Relaxed structures: Cs4CrGeBr12

A uniaxial stress strained Cs4CrGeBr12 along [0001]. Positive strain is tensile. Indices refer to the conventional cell of the ordered crystal (R-3m). The atoms and the rest of the lattice relaxed, so that the only stress is the imposed one.

Cs4CrGeBr12 (R-3m), -3% uniaxial strain along [0001], spin-polarized, relaxed in PBEsol:
{"group": "R-3m", "cell": {"a": 7.536, "c": 35.574}, "sites": [["Br", "18h", 0.0214, 0.5107, 0.6262], ["Br", "18h", 0.0257, 0.5129, 0.127], ["Cr", "3b", 0, 0, 0.5], ["Cs", "6c", 0, 0, 0.127], ["Cs", "6c", 0, 0, 0.3746], ["Ge", "3a", 0, 0, 0]]}

Cs4CrGeBr12 (R-3m), -1.5% uniaxial strain along [0001], spin-polarized, relaxed in PBEsol:
{"group": "R-3m", "cell": {"a": 7.503, "c": 36.124}, "sites": [["Br", "18h", 0.0201, 0.5101, 0.6268], ["Br", "18h", 0.0246, 0.5123, 0.1276], ["Cr", "3b", 0, 0, 0.5], ["Cs", "6c", 0, 0, 0.1263], ["Cs", "6c", 0, 0, 0.3753], ["Ge", "3a", 0, 0, 0]]}

Cs4CrGeBr12 (R-3m), +1.5% uniaxial strain along [0001], spin-polarized, relaxed in PBEsol:
{"group": "R-3m", "cell": {"a": 7.454, "c": 37.224}, "sites": [["Br", "18h", 0.0182, 0.5091, 0.6279], ["Br", "18h", 0.0228, 0.5114, 0.1286], ["Cr", "3b", 0, 0, 0.5], ["Cs", "6c", 0, 0, 0.1252], ["Cs", "6c", 0, 0, 0.3764], ["Ge", "3a", 0, 0, 0]]}

Cs4CrGeBr12 (R-3m), +3% uniaxial strain along [0001], spin-polarized, relaxed in PBEsol:
{"group": "R-3m", "cell": {"a": 7.435, "c": 37.775}, "sites": [["Br", "18h", 0.0175, 0.5087, 0.6285], ["Br", "18h", 0.0222, 0.5111, 0.1291], ["Cr", "3b", 0, 0, 0.5], ["Cs", "6c", 0, 0, 0.1248], ["Cs", "6c", 0, 0, 0.3769], ["Ge", "3a", 0, 0, 0]]}

Cs4CrGeBr12 (R-3m), +3% uniaxial strain along [0001], other dimensions held, spin-polarized, relaxed in PBEsol:
{"group": "R-3m", "cell": {"a": 7.476, "c": 37.775}, "sites": [["Br", "18h", 0.019, 0.5095, 0.6285], ["Br", "18h", 0.0237, 0.5119, 0.1291], ["Cr", "3b", 0, 0, 0.5], ["Cs", "6c", 0, 0, 0.125], ["Cs", "6c", 0, 0, 0.3768], ["Ge", "3a", 0, 0, 0]]}
